Relaxed structures: Y2PtAg

One point defect at a time was put into Y2PtAg: Ag-on-Y antisite; Y-on-Pt antisite; Ag-on-Pt antisite. The perfect cell has 32 atoms. Its lattice was held, and the atoms relaxed.

A neutral Ag-on-Y antisite in Y2PtAg (P4/mmm), 32-atom cell, relaxed in r2SCAN:
{"group": "I4mm", "cell": {"a": 10.038, "c": 14.253}, "sites": [["Ag", "2a", 0, 0, 0.1437], ["Ag", "8d", 0, 0.2372, 0.7485], ["Ag", "8d", 0, 0.2467, 0.2513], ["Pt", "8d", 0, 0.248, 0.5025], ["Pt", "8d", 0, 0.2759, 0.9905], ["Y", "2a", 0, 0, 0.3845], ["Y", "2a", 0, 0, 0.6167], ["Y", "2a", 0, 0, 0.9238], ["Y", "4b", 0, 0.5, 0.118], ["Y", "4b", 0, 0.5, 0.3728], ["Y", "8c", 0.2378, 0.2378, 0.114], ["Y", "8c", 0.249, 0.249, 0.8807]]}

A neutral Ag-on-Y antisite in Y2PtAg (P4/mmm), 32-atom cell, relaxed in PBEsol:
{"group": "I4mm", "cell": {"a": 9.936, "c": 14.107}, "sites": [["Ag", "2a", 0, 0, 0.137], ["Ag", "8d", 0, 0.2358, 0.7491], ["Ag", "8d", 0, 0.2442, 0.251], ["Pt", "8d", 0, 0.2497, 0.5025], ["Pt", "8d", 0, 0.2745, 0.9916], ["Y", "2a", 0, 0, 0.3844], ["Y", "2a", 0, 0, 0.6164], ["Y", "2a", 0, 0, 0.9188], ["Y", "4b", 0, 0.5, 0.119], ["Y", "4b", 0, 0.5, 0.3727], ["Y", "8c", 0.2385, 0.2385, 0.115], ["Y", "8c", 0.2493, 0.2493, 0.8808]]}

A neutral Y-on-Pt antisite in Y2PtAg (P4/mmm), 32-atom cell, relaxed in r2SCAN:
{"group": "I4/mmm", "cell": {"a": 10.038, "c": 14.253}, "sites": [["Ag", "4d", 0, 0.5, 0.25], ["Ag", "4e", 0, 0, 0.2368], ["Ag", "8f", 0.25, 0.25, 0.25], ["Pt", "2b", 0, 0, 0.5], ["Pt", "4c", 0, 0.5, 0], ["Pt", "8h", 0.2264, 0.2264, 0], ["Y", "2a", 0, 0, 0], ["Y", "16n", 0, 0.2448, 0.3842], ["Y", "16n", 0, 0.2664, 0.1246]]}

A neutral Y-on-Pt antisite in Y2PtAg (P4/mmm), 32-atom cell, relaxed in PBEsol:
{"group": "I4/mmm", "cell": {"a": 9.936, "c": 14.107}, "sites": [["Ag", "4d", 0, 0.5, 0.25], ["Ag", "4e", 0, 0, 0.2381], ["Ag", "8f", 0.25, 0.25, 0.25], ["Pt", "2b", 0, 0, 0.5], ["Pt", "4c", 0, 0.5, 0], ["Pt", "8h", 0.2304, 0.2304, 0], ["Y", "2a", 0, 0, 0], ["Y", "16n", 0, 0.2455, 0.384], ["Y", "16n", 0, 0.2649, 0.1244]]}

A neutral Ag-on-Pt antisite in Y2PtAg (P4/mmm), 32-atom cell, relaxed in r2SCAN:
{"group": "I4/mmm", "cell": {"a": 10.038, "c": 14.253}, "sites": [["Ag", "2a", 0, 0, 0], ["Ag", "4d", 0, 0.5, 0.25], ["Ag", "4e", 0, 0, 0.2446], ["Ag", "8f", 0.25, 0.25, 0.25], ["Pt", "2b", 0, 0, 0.5], ["Pt", "4c", 0, 0.5, 0], ["Pt", "8h", 0.2437, 0.2437, 0], ["Y", "16n", 0, 0.248, 0.3829], ["Y", "16n", 0, 0.2561, 0.1199]]}

A neutral Ag-on-Pt antisite in Y2PtAg (P4/mmm), 32-atom cell, relaxed in PBEsol:
{"group": "I4/mmm", "cell": {"a": 9.936, "c": 14.107}, "sites": [["Ag", "2a", 0, 0, 0], ["Ag", "4d", 0, 0.5, 0.25], ["Ag", "4e", 0, 0, 0.2448], ["Ag", "8f", 0.25, 0.25, 0.25], ["Pt", "2b", 0, 0, 0.5], ["Pt", "4c", 0, 0.5, 0], ["Pt", "8h", 0.2438, 0.2438, 0], ["Y", "16n", 0, 0.2481, 0.3827], ["Y", "16n", 0, 0.2557, 0.1201]]}
